Relaxed structures: TiO2

Films of TiO2 with (001) faces were cut to different thicknesses. Each has the bulk's composition, and bare surfaces. The in-plane lattice was held at the bulk's, and all atoms relaxed.

TiO2 (P42/mnm), relaxed in PBE (Quantum ESPRESSO):
{"group": "P4_2/mnm", "cell": {"a": 4.637, "c": 2.963}, "sites": [["O", "4f", 0.1949, 0.8051, 0.5], ["Ti", "2a", 0, 0, 0]]}

The (001) surface of TiO2 (P42/mnm), 4.5 Å film, relaxed in PBE (Quantum ESPRESSO):
9
Lattice="4.6365 0 0 0 4.6365 0 0 0 15.9676" pbc="T T F"
O 3.633 1.003 6.544
O 1.003 3.633 6.544
Ti 2.318 2.318 6.63
Ti 0 0 7.984
O 1.417 1.417 7.984
O 3.22 3.22 7.984
Ti 2.318 2.318 9.337
O 3.633 1.003 9.424
O 1.003 3.633 9.424
